Crystal record: Mo3Rh5 (Amm2)

The starting structure is a calculated one, made by putting other elements into a structure from the Materials Project or the Crystallography Open Database and relaxing it with the learned potential PET-OMat.

We optimised the atoms and lattice with plane-wave r2SCAN, keeping the symmetry. For comparison we relaxed it with the hybrid HSE06 and PBEsol.

Computing times, on virtual CPUs of a shared AMD EPYC server
Method | k-points | One run
r2SCAN | 9×9×9 | 2 min on 1 CPU
PBEsol | 9×9×9 | 93 s on 1 CPU
r2SCAN+SOC | 9×9×9 | 2.1 min on 4 CPUs
HSE06 | 7×7×7 | 82 s on 6 CPUs
One run is the wall time to compute the 8-atom cell from scratch, at fixed geometry with those k-points, plus any analysis of its bands, orbitals and charges, which differs between methods.

The resistivity is only the part that phonons cause in a perfect, ordered crystal, by the Boltzmann equation with harmonic phonons and no thermal expansion. In tests, half of 74 compounds measured 1.1 to 2 times r2SCAN's value, or 1.2 to 2.1 times PBEsol's, in part from their defects. A quarter measured more, carbides often several times as much, and a few about a third less than was computed. The mean over directions is the inverse of the mean conductivity, and is near a polycrystal's value. HSE06 tends to make a metal's bands too wide and its moments too large, so a GGA is often nearer to measurement.

The crystal is orthorhombic (Amm2). Its primitive cell in fractional coordinates:
a, b, c = 4.371, 5.503, 5.503 Å; α, β, γ = 59.41°, 90°, 90°
Mo 0 0.0001 0.0001
Mo 0 0.5052 0.5052
Mo 0.5 0.3346 0.3346
Rh 0.5 0.836 0.836
Rh 0 0.0039 0.507
Rh 0 0.507 0.0039
Rh 0.5 0.3347 0.8391
Rh 0.5 0.8391 0.3347

At 0 K, r2SCAN finds no imaginary vibration in a supercell of 96 atoms.

Method | Formation energy (eV/atom) | Volume per atom (Å³) | Resistivity from phonons at 300 K (mean over directions), in μΩ cm | Bulk modulus (GPa)
r2SCAN | −0.219 | 14.24 | 31.0 | n/a
HSE06 | −0.263 | 13.99 | n/a | n/a
PBEsol | −0.237 | 14.02 | 27.7 | 300

It has no band gap in r2SCAN, and the states at the Fermi level are mainly Rh d and Mo d. It has none in HSE06 either.